Computed properties of La5RuSn2 (Pbam)

The starting structure is a calculated one from the Alexandria database (agm005891254).

r2SCAN: meta-GGA DFT (our DFT code), gave the structure
HSE06: hybrid DFT (our DFT code), at the r2SCAN geometry
PBEsol: plane-wave DFT (our DFT code), relaxed for itself
PET-OMat-S: machine-learned potential, relaxed for itself

Computing times, on virtual CPUs of a shared AMD EPYC server
Method | k-points | One run
r2SCAN (our DFT code) | 4×3×7 | 1.8 min on 2 CPUs
r2SCAN (VASP) | 4×3×7 | not given
PBEsol (our DFT code) | 4×3×7 | 2.1 min on 1 CPU
r2SCAN+D3(BJ)+SOC (our DFT code) | 4×3×7 | 2.8 min on 6 CPUs
HSE06 (our DFT code) | 4×3×7 | 97 s on 12 CPUs
HSE12s (our DFT code) | 4×3×7 | 98 s on 12 CPUs
PET-OMat-S | n/a | under 1 s on 1 CPU
One run is the wall time to compute the 16-atom cell from scratch, at fixed geometry with those k-points, plus any analysis of its bands, orbitals and charges, which differs between methods.

HSE06 tends to make a metal's bands too wide and its moments too large, so a GGA is often nearer to measurement. The density of states is a broadened average over interpolated bands, and can be 20% or more from the value at the Fermi level itself.

The crystal is orthorhombic, Pbam (No. 55), with a = 8.369 Å, b = 12.633 Å, c = 4.830 Å. Its sites are Ru 2c (0, 1/2, 0); Sn 4h (0.415, 0.3295, 1/2); La 2a (0, 0, 0), 4g (0.125, 0.3040, 0), 4h (0.308, 0.0663, 1/2).

At 0 K, PBEsol finds no imaginary vibration at the zone centre.

Property | Method and value
Formation energy (eV/atom) | r2SCAN gives −0.717, PBEsol gives −0.597, PET-OMat-S gives −0.613
Volume per atom (Å³) | r2SCAN gives 31.92, PBEsol gives 30.22, PET-OMat-S gives 32.17
Bulk modulus (GPa) | PBEsol gives 53, PET-OMat-S gives 45
Density of states within 0.4 eV of E_F (states/eV per atom) | r2SCAN gives 0.80, HSE06 gives 0.69, PBEsol gives 0.90
Shear modulus (GPa) | PBEsol gives 24, PET-OMat-S gives 21
Debye temperature from elasticity (K) | PBEsol gives 195, PET-OMat-S gives 184
Highest phonon at Γ (cm⁻¹) | PBEsol gives 137, PET-OMat-S gives 126

It has no band gap in r2SCAN, and the states at the Fermi level are mainly La d. It has none in HSE06 or HSE12s either.